Orthorhombic RuIr2NbO8 from first principles

The starting structure is that of IrO2 (P4_2/mnm), with 1/4 of the Ir replaced by Nb and 1/4 of the Ir replaced by Ru in one ordered arrangement.

PBEsol: plane-wave DFT (VASP), gave the structure
SevenNet-l3i5: machine-learned potential, relaxed for itself

Computing times, on virtual CPUs of a shared server
Method | k-points | One run
PBEsol (VASP) | 7×7×7 | 4.6 min on 1 CPU
r2SCAN (VASP) | 7×7×7 | 1.8 min on 8 CPUs
SevenNet-l3i5 | n/a | under 1 s on 1 CPU
One run is the wall time to compute the 12-atom cell from scratch, at fixed geometry with those k-points, plus any analysis of its bands, orbitals and charges, which differs between methods.

A machine-learned potential finds that this structure, once disturbed, distorts and gains at least 6 meV per atom. The density of states is a broadened average over interpolated bands, and can be 20% or more from the value at the Fermi level itself. The k-mesh alone can make changes of about 3% in the density of states, so its trend here is hardly resolved.

The crystal is orthorhombic (Imm2). Its primitive cell in POSCAR format:
RuIr2NbO8
1.0
3.2254 -3.2833 -3.0792
-3.2254 3.2833 -3.0792
3.2254 3.2833 3.0792
O Nb Ru Ir
8 1 1 2
Direct
0.9923 0.6971 0.7048
0.0562 0.2484 0.8078
0.9923 0.2875 0.2952
0.4406 0.2484 0.1922
0.5042 0.1975 0.6932
0.5569 0.7514 0.8055
0.5042 0.811 0.3068
0.946 0.7514 0.1945
0.7616 0.2616 0.5
0.9994 0.9994 0
0.2454 0.7454 0.5
0.5007 0.5007 0

Property | PBEsol | SevenNet-l3i5
Formation energy (eV/atom) | −1.415 | −1.277
Volume per atom (Å³) | 10.87 | 11.26
Bulk modulus (GPa) | n/a | 234
Density of states within 0.4 eV of E_F (states/eV per atom) | 0.42 | n/a

It has no band gap in PBEsol, and the states at the Fermi level are mainly Ru d, Ir d and O p.

At 0 K, SevenNet-l3i5 finds no imaginary vibration at the zone centre.